Monoclinic KCuZnO2 from first principles

This crystal was derived from KLiZnO2 (C2/m) by replacing Li by Cu.

VASP relaxed the cell in r2SCAN, with PBE PAW potentials (O, K_sv, Cu, Zn), a 520 eV cutoff, Gaussian smearing of 0.1 eV. A copy was also relaxed with PBEsol (VASP) and the machine-learned potential MACE-MPA-0.

Computing times, on virtual CPUs of a shared Intel Xeon server
Method | k-points | One run
r2SCAN (VASP) | 10×10×10 | 13 min on 16 CPUs
PBEsol (VASP) | 10×10×10 | 3.1 min on 16 CPUs
MACE-MPA-0 | n/a | under 1 s on 1 CPU
One run is the wall time to compute the 10-atom cell from scratch, at fixed geometry with those k-points, plus any analysis of its bands, orbitals and charges, which differs between methods.

An atom moved by 1.1 Å as the cell relaxed, so its bonds may not be those that it was built with. The cell's proportions changed by 43% as it relaxed. The density of states is a broadened average over interpolated bands, and can be 20% or more from the value at the Fermi level itself.

Method | Formation energy (eV/atom) | Volume per atom (Å³) | Bulk modulus (GPa) | Density of states at E_F (states/eV per atom)
r2SCAN | −1.131 | 15.26 | n/a | 0.16
PBEsol | −1.013 | 15.09 | n/a | 0.17
MACE-MPA-0 | −1.107 | 16.40 | 49 | n/a

It has no band gap in r2SCAN, and the states at the Fermi level are mainly Cu d and O p.

At 0 K, MACE-MPA-0 finds no imaginary vibration in a supercell of 80 atoms.

The crystal is monoclinic (C2/m). Its primitive cell in JSON:
{"lattice_angstrom": [[0.0, -3.2091, 0.0], [2.1917, 1.6045, 5.9302], [-5.5748, 1.6045, 6.6062]], "species": ["Cu", "Cu", "O", "O", "O", "O", "K", "K", "Zn", "Zn"], "fractional": [[0.6781, 0.8801, 0.476], [0.3219, 0.1199, 0.524], [0.9073, 0.2488, 0.5658], [0.0927, 0.7512, 0.4342], [0.6182, 0.4094, 0.8269], [0.3818, 0.5906, 0.1731], [0.844, 0.7949, 0.8932], [0.156, 0.2051, 0.1068], [0.9307, 0.5518, 0.3096], [0.0693, 0.4482, 0.6904]]}